Relaxed structures: ZrRuAu2

One point defect at a time was put into ZrRuAu2: Zr vacancy; Au-on-Ru antisite; N interstitial. The perfect cell has 32 atoms. Its lattice was held, and the atoms relaxed.

ZrRuAu2 (P4/mmm), relaxed in PBEsol (Quantum ESPRESSO):
{"group": "P4/mmm", "cell": {"a": 3.893, "c": 4.35}, "sites": [["Au", "2e", 0, 0.5, 0.5], ["Ru", "1c", 0.5, 0.5, 0], ["Zr", "1a", 0, 0, 0]]}

A neutral Zr vacancy in ZrRuAu2 (P4/mmm), 32-atom cell, relaxed in r2SCAN (VASP):
{"group": "I4/mmm", "cell": {"a": 11.099, "c": 8.784}, "sites": [["Au", "16k", 0.1256, 0.3744, 0.25], ["Au", "16m", 0.1234, 0.1234, 0.2413], ["Ru", "8i", 0, 0.251, 0], ["Ru", "8j", 0, 0.2488, 0.5], ["Zr", "2b", 0, 0, 0.5], ["Zr", "4c", 0, 0.5, 0], ["Zr", "8h", 0.2465, 0.2465, 0.5]]}

A neutral Zr vacancy in ZrRuAu2 (P4/mmm), 32-atom cell, relaxed in PBEsol (Quantum ESPRESSO):
{"group": "I4/mmm", "cell": {"a": 11.01, "c": 8.7}, "sites": [["Au", "16k", 0.1255, 0.3745, 0.25], ["Au", "16m", 0.1235, 0.1235, 0.2426], ["Ru", "8i", 0, 0.25, 0], ["Ru", "8j", 0, 0.2491, 0.5], ["Zr", "2b", 0, 0, 0.5], ["Zr", "4c", 0, 0.5, 0], ["Zr", "8h", 0.2472, 0.2472, 0.5]]}

A neutral Au-on-Ru antisite in ZrRuAu2 (P4/mmm), 32-atom cell, relaxed in r2SCAN (VASP):
{"group": "I4/mmm", "cell": {"a": 11.099, "c": 8.784}, "sites": [["Au", "2a", 0, 0, 0], ["Au", "16k", 0.1251, 0.3749, 0.25], ["Au", "16m", 0.126, 0.126, 0.2512], ["Ru", "2b", 0, 0, 0.5], ["Ru", "4c", 0, 0.5, 0], ["Ru", "8h", 0.2481, 0.2481, 0], ["Zr", "8i", 0, 0.2611, 0], ["Zr", "8j", 0, 0.2488, 0.5]]}

A neutral Au-on-Ru antisite in ZrRuAu2 (P4/mmm), 32-atom cell, relaxed in PBEsol (Quantum ESPRESSO):
{"group": "I4/mmm", "cell": {"a": 11.01, "c": 8.7}, "sites": [["Au", "2a", 0, 0, 0], ["Au", "16k", 0.1251, 0.3749, 0.25], ["Au", "16m", 0.126, 0.126, 0.251], ["Ru", "2b", 0, 0, 0.5], ["Ru", "4c", 0, 0.5, 0], ["Ru", "8h", 0.2483, 0.2483, 0], ["Zr", "8i", 0, 0.2608, 0], ["Zr", "8j", 0, 0.2487, 0.5]]}

A neutral N interstitial in ZrRuAu2 (P4/mmm), 32-atom cell, relaxed in r2SCAN (VASP):
{"group": "Fmmm", "cell": {"a": 8.784, "b": 15.697, "c": 15.697}, "sites": [["Au", "8d", 0.25, 0, 0.25], ["Au", "8e", 0.25, 0.25, 0], ["Au", "8f", 0.25, 0.25, 0.25], ["Au", "8g", 0.2274, 0, 0.5], ["Au", "32p", 0.249, 0.1257, 0.1249], ["N", "4a", 0, 0, 0], ["Ru", "8i", 0, 0, 0.1325], ["Ru", "8i", 0, 0, 0.3717], ["Ru", "16m", 0, 0.2495, 0.374], ["Zr", "8h", 0, 0.1283, 0.5], ["Zr", "8h", 0, 0.1337, 0], ["Zr", "16m", 0, 0.1252, 0.2516]]}

A neutral N interstitial in ZrRuAu2 (P4/mmm), 32-atom cell, relaxed in PBEsol (Quantum ESPRESSO):
{"group": "Fmmm", "cell": {"a": 8.7, "b": 15.571, "c": 15.571}, "sites": [["Au", "8d", 0.25, 0, 0.25], ["Au", "8e", 0.25, 0.25, 0], ["Au", "8f", 0.25, 0.25, 0.25], ["Au", "8g", 0.2303, 0, 0.5], ["Au", "32p", 0.2493, 0.1258, 0.125], ["N", "4a", 0, 0, 0], ["Ru", "8i", 0, 0, 0.1318], ["Ru", "8i", 0, 0, 0.3724], ["Ru", "16m", 0, 0.2494, 0.3739], ["Zr", "8h", 0, 0.1276, 0.5], ["Zr", "8h", 0, 0.1338, 0], ["Zr", "16m", 0, 0.1253, 0.2516]]}
